Crystal record: Sn2Ge6Se7S (Cm)

Sn2Ge6Se7S was derived from SnGe3Se4 (Pm; itself made from GeSe by substitution) by replacing 12.5% of the Se by S in an ordered pattern.

How was it computed?
rev-vdW-DF2: plane-wave DFT (VASP), gave the structure
PBE0@PBE: hybrid DFT (GPAW), at the rev-vdW-DF2 geometry

Computing times, on virtual CPUs of a shared server
Method | k-points | One run
rev-vdW-DF2 (VASP) | 4×4×4 | not given
PBE0@PBE (GPAW) | 2×2×2 | 5 min on 4 CPUs
One run is the wall time to compute the 16-atom cell from scratch, at fixed geometry with those k-points, plus any analysis of its bands, orbitals and charges, which differs between methods.

The PBE0@PBE k-mesh misses a band edge, which was reached by a step of 0.21 eV along the rev-vdW-DF2 bands. The formation energy's elemental references include the S8 molecule.

What does the calculation predict?
Property | rev-vdW-DF2 | PBE0@PBE
Band gap (eV) | 0.59 | 1.64
Formation energy (eV/atom) | −0.317 | n/a
Volume per atom (Å³) | 24.04 | n/a
Harmonic-mean electron mass (m_e) | 0.221 | n/a

In rev-vdW-DF2 the gap is indirect; the valence edge is mainly Se p; the conduction edge is mainly Ge p and Sn p.

Where are the atoms?
The crystal is monoclinic (Cm). Its primitive cell in POSCAR format:
Sn2Ge6Se7S
1.0
-4.4032 3.9362 -0.0066
4.4032 3.9362 0.0066
-0.015 -3.9362 -11.0948
Ge S Se Sn
6 1 7 2
Direct
0.1338 0.2485 0.8823
0.6344 0.7504 0.8848
0.1351 0.0033 0.1199
0.6166 0.4848 0.1199
0.7339 0.1293 0.3632
0.2413 0.6293 0.3706
0.5716 0.0773 0.1489
0.0774 0.5672 0.1446
0.6787 0.1852 0.8645
0.1794 0.6859 0.8645
0.6764 0.6773 0.3508
0.1735 0.1744 0.3508
0.5638 0.5915 0.6553
0.0618 0.091 0.6528
0.5113 0.1024 0.6136
0.0112 0.6023 0.6136